Zr2SnSSe5 (P3m1)

Zr2SnSSe5 was derived from Hf2SnSSe5 (P3m1; itself made from HfSe2 by substitution) by replacing Hf by Zr.

r2SCAN+D3(BJ): meta-GGA DFT (our DFT code), gave the structure
HSE06+D3(BJ): hybrid DFT (our DFT code), relaxed for itself
rVV10: plane-wave DFT (our DFT code), relaxed for itself

Computing times, on virtual CPUs of a shared AMD EPYC server
Method | k-points | One run
r2SCAN+D3(BJ) (our DFT code) | 10×10×2 | 92 s on 1 CPU
rVV10 (our DFT code) | 10×10×2 | 61 s on 1 CPU
MS2 (GPAW) | 10×10×2 | not given
DSH (VASP) | 6×6×1 | not given
HSE06+D3(BJ) (our DFT code) | 10×10×2 | 65 s on 8 CPUs
One run is the wall time to compute the 9-atom cell from scratch, at fixed geometry with those k-points, plus any analysis of its bands, orbitals and charges, which differs between methods. One run of DSH (VASP) leaves out the run for its permittivity.

The formation energy's elemental references include the S8 molecule. HSE06+D3(BJ) (our DFT code): In tests on layered crystals, this functional made a layer's own lattice about 1% too small, and put the layers about 3% too close.

Band gap (eV): r2SCAN+D3(BJ) gives 0.65, HSE06+D3(BJ) gives 0.85, rVV10 gives 0.32
Formation energy (eV/atom): r2SCAN+D3(BJ) gives −1.248, HSE06+D3(BJ) gives −1.228, rVV10 gives −1.036
Volume per atom (Å³): r2SCAN+D3(BJ) gives 25.32, HSE06+D3(BJ) gives 23.66, rVV10 gives 25.97
Bulk modulus (GPa): rVV10 gives 35

In r2SCAN+D3(BJ) the gap is indirect; the valence edge is mainly Se p; the conduction edge is mainly Zr d and Se p. The hybrid DSH in the program VASP disagrees on the band gap, giving 1.16 eV.

At 0 K, r2SCAN+D3(BJ) finds no imaginary vibration at the zone centre.

The crystal is trigonal (P3m1). Its primitive cell in JSON:
{"lattice_angstrom": [[1.889, 3.2719, 0.0], [1.889, -3.2719, 0.0], [0.0, 0.0, -18.4353]], "species": ["S", "Se", "Se", "Se", "Se", "Se", "Sn", "Zr", "Zr"], "fractional": [[0.0, 0.0, 0.5877], [0.0, 0.0, 0.2497], [0.6667, 0.3333, 0.0835], [0.6667, 0.3333, 0.4219], [0.0, 0.0, 0.9132], [0.6667, 0.3333, 0.7482], [0.3333, 0.6667, 0.3358], [0.3333, 0.6667, 0.9983], [0.3333, 0.6667, 0.6616]]}